Relaxed structures: Na2HgO2

A uniaxial stress strained Na2HgO2 along [100]. Positive strain is tensile. The atoms and the rest of the lattice relaxed, so that the only stress is the imposed one.

Na2HgO2 (I4/mmm), relaxed in PBEsol (VASP):
{"group": "I4/mmm", "cell": {"a": 3.399, "c": 13.353}, "sites": [["Hg", "2a", 0, 0, 0], ["Na", "4e", 0, 0, 0.3238], ["O", "4e", 0, 0, 0.149]]}

Na2HgO2 (I4/mmm), relaxed in PBEsol+D3 (SIESTA):
{"group": "I4/mmm", "cell": {"a": 3.325, "c": 13.267}, "sites": [["Hg", "2a", 0, 0, 0], ["Na", "4e", 0, 0, 0.3239], ["O", "4e", 0, 0, 0.1496]]}

Na2HgO2 (I4/mmm), -0.5% uniaxial strain along [100], relaxed in PBEsol (VASP):
{"group": "Immm", "cell": {"a": 3.382, "b": 3.403, "c": 13.359}, "sites": [["Hg", "2a", 0, 0, 0], ["Na", "4i", 0, 0, 0.3238], ["O", "4i", 0, 0, 0.1489]]}

Na2HgO2 (I4/mmm), -0.5% uniaxial strain along [100], relaxed in PBEsol+D3 (SIESTA):
{"group": "Immm", "cell": {"a": 3.308, "b": 3.329, "c": 13.273}, "sites": [["Hg", "2a", 0, 0, 0], ["Na", "4i", 0, 0, 0.3239], ["O", "4i", 0, 0, 0.1495]]}

Na2HgO2 (I4/mmm), -1% uniaxial strain along [100], relaxed in PBEsol (VASP):
{"group": "Immm", "cell": {"a": 3.365, "b": 3.407, "c": 13.366}, "sites": [["Hg", "2a", 0, 0, 0], ["Na", "4i", 0, 0, 0.3238], ["O", "4i", 0, 0, 0.1488]]}

Na2HgO2 (I4/mmm), -1% uniaxial strain along [100], relaxed in PBEsol+D3 (SIESTA):
{"group": "Immm", "cell": {"a": 3.291, "b": 3.333, "c": 13.278}, "sites": [["Hg", "2a", 0, 0, 0], ["Na", "4i", 0, 0, 0.3239], ["O", "4i", 0, 0, 0.1495]]}

Na2HgO2 (I4/mmm), -1.5% uniaxial strain along [100], relaxed in PBEsol (VASP):
{"group": "Immm", "cell": {"a": 3.348, "b": 3.411, "c": 13.373}, "sites": [["Hg", "2a", 0, 0, 0], ["Na", "4i", 0, 0, 0.3237], ["O", "4i", 0, 0, 0.1488]]}

Na2HgO2 (I4/mmm), -1.5% uniaxial strain along [100], relaxed in PBEsol+D3 (SIESTA):
{"group": "Immm", "cell": {"a": 3.275, "b": 3.337, "c": 13.283}, "sites": [["Hg", "2a", 0, 0, 0], ["Na", "4i", 0, 0, 0.3238], ["O", "4i", 0, 0, 0.1494]]}

Na2HgO2 (I4/mmm), -1.5% uniaxial strain along [100], other dimensions held, relaxed in PBEsol (VASP):
{"group": "Immm", "cell": {"a": 3.348, "b": 3.399, "c": 13.353}, "sites": [["Hg", "2a", 0, 0, 0], ["Na", "4i", 0, 0, 0.3237], ["O", "4i", 0, 0, 0.1489]]}

Na2HgO2 (I4/mmm), -1.5% uniaxial strain along [100], other dimensions held, relaxed in PBEsol+D3 (SIESTA):
{"group": "Immm", "cell": {"a": 3.275, "b": 3.325, "c": 13.266}, "sites": [["Hg", "2a", 0, 0, 0], ["Na", "4i", 0, 0, 0.3238], ["O", "4i", 0, 0, 0.1496]]}
